Relaxed structures: CrRh3

In CrRh3, every Rh atom was replaced by Co, Pd or Au. Each began in the structure of CrRh3, and the atoms and the lattice relaxed within its symmetry.

CrRh3 (Pm-3m), spin-polarized, relaxed in rSCAN (VASP):
{"group": "Pm-3m", "cell": {"a": 3.786}, "sites": [["Cr", "1a", 0, 0, 0], ["Rh", "3c", 0, 0.5, 0.5]]}

CrRh3 (Pm-3m), spin-polarized, relaxed in r2SCAN-L (VASP):
{"group": "Pm-3m", "cell": {"a": 3.795}, "sites": [["Cr", "1a", 0, 0, 0], ["Rh", "3c", 0, 0.5, 0.5]]}

CrCo3 (Pm-3m), relaxed in rVV10 (our DFT code):
{"group": "Pm-3m", "cell": {"a": 3.499}, "sites": [["Co", "3c", 0, 0.5, 0.5], ["Cr", "1a", 0, 0, 0]]}

CrCo3 (Pm-3m), relaxed in rSCAN (VASP):
{"group": "Pm-3m", "cell": {"a": 3.436}, "sites": [["Co", "3c", 0, 0.5, 0.5], ["Cr", "1a", 0, 0, 0]]}

CrCo3 (Pm-3m), relaxed in r2SCAN-L (VASP):
{"group": "Pm-3m", "cell": {"a": 3.453}, "sites": [["Co", "3c", 0, 0.5, 0.5], ["Cr", "1a", 0, 0, 0]]}

CrPd3 (Pm-3m), spin-polarized, not the ground state, relaxed in rVV10 (our DFT code):
{"group": "Pm-3m", "cell": {"a": 3.93}, "sites": [["Cr", "1a", 0, 0, 0], ["Pd", "3c", 0, 0.5, 0.5]]}

CrPd3 (Pm-3m), spin-polarized, not the ground state, relaxed in rSCAN (VASP):
{"group": "Pm-3m", "cell": {"a": 3.893}, "sites": [["Cr", "1a", 0, 0, 0], ["Pd", "3c", 0, 0.5, 0.5]]}

CrAu3 (Pm-3m), spin-polarized, relaxed in rSCAN (VASP):
{"group": "Pm-3m", "cell": {"a": 4.092}, "sites": [["Au", "3c", 0, 0.5, 0.5], ["Cr", "1a", 0, 0, 0]]}

CrAu3 (Pm-3m), spin-polarized, relaxed in r2SCAN-L (VASP):
{"group": "Pm-3m", "cell": {"a": 4.124}, "sites": [["Au", "3c", 0, 0.5, 0.5], ["Cr", "1a", 0, 0, 0]]}

CrAu3 (Pm-3m), spin-polarized, relaxed in LDA (SIESTA):
{"group": "Pm-3m", "cell": {"a": 4.014}, "sites": [["Au", "3c", 0, 0.5, 0.5], ["Cr", "1a", 0, 0, 0]]}

CrPd3 (Pm-3m), held on the lattice of CrRh3, spin-polarized, relaxed in r2SCAN (our DFT code):
{"group": "Pm-3m", "cell": {"a": 3.785}, "sites": [["Cr", "1a", 0, 0, 0], ["Pd", "3c", 0, 0.5, 0.5]]}

CrPd3 (Pm-3m), held on the lattice of CrRh3, spin-polarized, relaxed in PBEsol (VASP):
{"group": "Pm-3m", "cell": {"a": 3.739}, "sites": [["Cr", "1a", 0, 0, 0], ["Pd", "3c", 0, 0.5, 0.5]]}

CrPd3 (Pm-3m), held on the lattice of CrRh3, spin-polarized, relaxed in rVV10 (our DFT code):
{"group": "Pm-3m", "cell": {"a": 3.821}, "sites": [["Cr", "1a", 0, 0, 0], ["Pd", "3c", 0, 0.5, 0.5]]}

CrPd3 (Pm-3m), held on the lattice of CrRh3, spin-polarized, relaxed in rSCAN (VASP):
{"group": "Pm-3m", "cell": {"a": 3.786}, "sites": [["Cr", "1a", 0, 0, 0], ["Pd", "3c", 0, 0.5, 0.5]]}

CrPd3 (Pm-3m), held on the lattice of CrRh3, spin-polarized, relaxed in r2SCAN-L (VASP):
{"group": "Pm-3m", "cell": {"a": 3.795}, "sites": [["Cr", "1a", 0, 0, 0], ["Pd", "3c", 0, 0.5, 0.5]]}

CrPd3 (Pm-3m), held on the lattice of CrRh3, spin-polarized, relaxed in LDA (SIESTA):
{"group": "Pm-3m", "cell": {"a": 3.712}, "sites": [["Cr", "1a", 0, 0, 0], ["Pd", "3c", 0, 0.5, 0.5]]}
